Relaxed structures: Ga4AsBi3

One point defect at a time was put into Ga4AsBi3: As vacancy; Bi-on-As antisite. The perfect cell has 32 atoms. Its lattice was held, and the atoms relaxed.

A neutral As vacancy in Ga4AsBi3 (P-43m), 32-atom cell, relaxed in r2SCAN:
{"group": "I-43m", "cell": {"a": 12.362}, "sites": [["As", "6b", 0, 0, 0.5], ["Bi", "24g", 0.0102, 0.2431, 0.7569], ["Ga", "8c", 0.0843, 0.0843, 0.9157], ["Ga", "24g", 0.1177, 0.1177, 0.3774]]}

A neutral As vacancy in Ga4AsBi3 (P-43m), 32-atom cell, relaxed in PBEsol:
{"group": "I-43m", "cell": {"a": 12.328}, "sites": [["As", "6b", 0, 0, 0.5], ["Bi", "24g", 0.0131, 0.2425, 0.7575], ["Ga", "8c", 0.0829, 0.0829, 0.9171], ["Ga", "24g", 0.117, 0.117, 0.3764]]}

A neutral Bi-on-As antisite in Ga4AsBi3 (P-43m), 32-atom cell, relaxed in r2SCAN:
{"group": "I-43m", "cell": {"a": 12.362}, "sites": [["As", "6b", 0, 0, 0.5], ["Bi", "2a", 0, 0, 0], ["Bi", "24g", 0.0009, 0.2528, 0.2528], ["Ga", "8c", 0.1285, 0.1285, 0.8715], ["Ga", "24g", 0.1171, 0.1171, 0.3824]]}

A neutral Bi-on-As antisite in Ga4AsBi3 (P-43m), 32-atom cell, relaxed in PBEsol:
{"group": "I-43m", "cell": {"a": 12.328}, "sites": [["As", "6b", 0, 0, 0.5], ["Bi", "2a", 0, 0, 0], ["Bi", "24g", 0.0012, 0.2528, 0.2528], ["Ga", "8c", 0.1286, 0.1286, 0.8714], ["Ga", "24g", 0.117, 0.117, 0.3825]]}
